Relaxed structures: Tl2CdMnF6

One point defect at a time was put into Tl2CdMnF6: Mn-on-Tl antisite; Cd-on-Tl antisite. The perfect cell has 30 atoms. Its lattice was held, and the atoms relaxed.

Tl2CdMnF6 (Fm-3m), spin-polarized, relaxed in r2SCAN (VASP):
{"group": "Fm-3m", "cell": {"a": 8.644}, "sites": [["Cd", "4a", 0, 0, 0], ["F", "24e", 0, 0, 0.2578], ["Mn", "4b", 0, 0, 0.5], ["Tl", "8c", 0.25, 0.25, 0.25]]}

Tl2CdMnF6 (Fm-3m), spin-polarized, relaxed in PBEsol (VASP):
{"group": "Fm-3m", "cell": {"a": 8.61}, "sites": [["Cd", "4a", 0, 0, 0], ["F", "24e", 0, 0, 0.2587], ["Mn", "4b", 0, 0, 0.5], ["Tl", "8c", 0.25, 0.25, 0.25]]}

Tl2CdMnF6 (Fm-3m), spin-polarized, relaxed in vdW-DF-cx (SIESTA):
{"group": "Fm-3m", "cell": {"a": 8.614}, "sites": [["Cd", "4a", 0, 0, 0], ["F", "24e", 0, 0, 0.2584], ["Mn", "4b", 0, 0, 0.5], ["Tl", "8c", 0.25, 0.25, 0.25]]}

A neutral Mn-on-Tl antisite in Tl2CdMnF6 (Fm-3m), 30-atom cell, spin-polarized, relaxed in r2SCAN (VASP):
{"group": "F222", "cell": {"a": 8.644, "b": 8.644, "c": 25.931}, "sites": [["Cd", "4a", 0, 0, 0], ["Cd", "8g", 0, 0, 0.333], ["F", "8e", 0.2428, 0, 0.5], ["F", "8f", 0, 0.2425, 0.5], ["F", "8g", 0, 0, 0.089], ["F", "8g", 0, 0, 0.2484], ["F", "8g", 0, 0, 0.4187], ["F", "16k", 0.0521, 0.2365, 0.8351], ["F", "16k", 0.2422, 0.0871, 0.1884], ["Mn", "4b", 0, 0, 0.5], ["Mn", "4c", 0.25, 0.25, 0.25], ["Mn", "8g", 0, 0, 0.1697], ["Tl", "4d", 0.25, 0.25, 0.75], ["Tl", "8h", 0.25, 0.25, 0.0845], ["Tl", "8h", 0.25, 0.25, 0.5797]]}

A neutral Mn-on-Tl antisite in Tl2CdMnF6 (Fm-3m), 30-atom cell, spin-polarized, relaxed in PBEsol (VASP):
{"group": "F222", "cell": {"a": 8.61, "b": 8.61, "c": 25.829}, "sites": [["Cd", "4b", 0, 0, 0.5], ["Cd", "8g", 0, 0, 0.1674], ["F", "8e", 0.2412, 0, 0], ["F", "8f", 0, 0.241, 0], ["F", "8g", 0, 0, 0.0811], ["F", "8g", 0, 0, 0.2521], ["F", "8g", 0, 0, 0.4106], ["F", "16k", 0.055, 0.2354, 0.3358], ["F", "16k", 0.2417, 0.0882, 0.6878], ["Mn", "4a", 0, 0, 0], ["Mn", "4d", 0.25, 0.25, 0.75], ["Mn", "8g", 0, 0, 0.3304], ["Tl", "4c", 0.25, 0.25, 0.25], ["Tl", "8h", 0.25, 0.25, 0.0794], ["Tl", "8h", 0.25, 0.25, 0.5854]]}

A neutral Mn-on-Tl antisite in Tl2CdMnF6 (Fm-3m), 30-atom cell, spin-polarized, relaxed in vdW-DF-cx (SIESTA):
{"group": "F222", "cell": {"a": 8.614, "b": 8.614, "c": 25.841}, "sites": [["Cd", "4b", 0, 0, 0.5], ["Cd", "8g", 0, 0, 0.1674], ["F", "8e", 0.2411, 0, 0], ["F", "8f", 0, 0.2409, 0], ["F", "8g", 0, 0, 0.0811], ["F", "8g", 0, 0, 0.2522], ["F", "8g", 0, 0, 0.411], ["F", "16k", 0.0522, 0.2364, 0.3355], ["F", "16k", 0.243, 0.0855, 0.687], ["Mn", "4a", 0, 0, 0], ["Mn", "4d", 0.25, 0.25, 0.75], ["Mn", "8g", 0, 0, 0.3306], ["Tl", "4c", 0.25, 0.25, 0.25], ["Tl", "8h", 0.25, 0.25, 0.0793], ["Tl", "8h", 0.25, 0.25, 0.5849]]}
